Rb2CdZn2S4 (C2/m)

The starting structure is a calculated one from the Alexandria database (agm004563089).

Method
Structure relaxed by HSE06 in our DFT code. Relaxed separately: r2SCAN (our DFT code), the machine-learned potential PET-OMat-S+D3(BJ) and r2SCAN+D4 (our DFT code).

Computing times, on virtual CPUs of a shared AMD EPYC server
Method | k-points | One run
HSE06 (our DFT code) | 6×3×6 | 54 s on 4 CPUs
HSE06 (VASP) | 4×2×4 | not given
r2SCAN (our DFT code) | 6×3×6 | 49 s on 1 CPU
r2SCAN+D4 (our DFT code) | 6×3×6 | 28 s on 1 CPU
PET-OMat-S+D3(BJ) | n/a | under 1 s on 1 CPU
One run is the wall time to compute the 9-atom cell from scratch, at fixed geometry with those k-points, plus any analysis of its bands, orbitals and charges, which differs between methods. Semilocal runs correct the energies, forces and stresses of HSE06 (VASP) for a coarse k-mesh, and a single run's time leaves them out.

The formation energy's elemental references include the S8 molecule.

Structure
data_Rb2CdZn2S4
_symmetry_space_group_name_H-M 'C2/m'
_symmetry_Int_Tables_number 12
_cell_length_a 15.854
_cell_length_b 3.906
_cell_length_c 7.604
_cell_angle_alpha 90
_cell_angle_beta 108.43
_cell_angle_gamma 90
loop_
_atom_site_label
_atom_site_fract_x
_atom_site_fract_y
_atom_site_fract_z
S1 0.2139 0 0.1742
S2 0.4714 0 0.2114
Zn1 0.3267 0 0.0134
Rb1 0.1243 0 0.5315
Cd1 0 0 0

Properties
Property | HSE06 | r2SCAN | PET-OMat-S+D3(BJ) | r2SCAN+D4
Band gap (eV) | 2.85 | 2.46 | n/a | 2.51
Formation energy (eV/atom) | −1.032 | −1.115 | −0.996 | −1.143
Volume per atom (Å³) | 24.82 | 24.45 | 23.89 | 24.07
Bulk modulus (GPa) | n/a | n/a | 35 | n/a
Harmonic-mean electron mass (m_e) | n/a | 0.266 | n/a | 0.265
Shear modulus (GPa) | n/a | n/a | 17 | n/a

In HSE06 the gap is direct; the valence edge is mainly S p; the conduction edge is mainly S s and Cd s. Local-orbital LDA in the program SIESTA disagrees on the band gap, giving 1.67 eV.

Stability
At 0 K, PBEsol in our DFT code finds no imaginary vibration at the zone centre.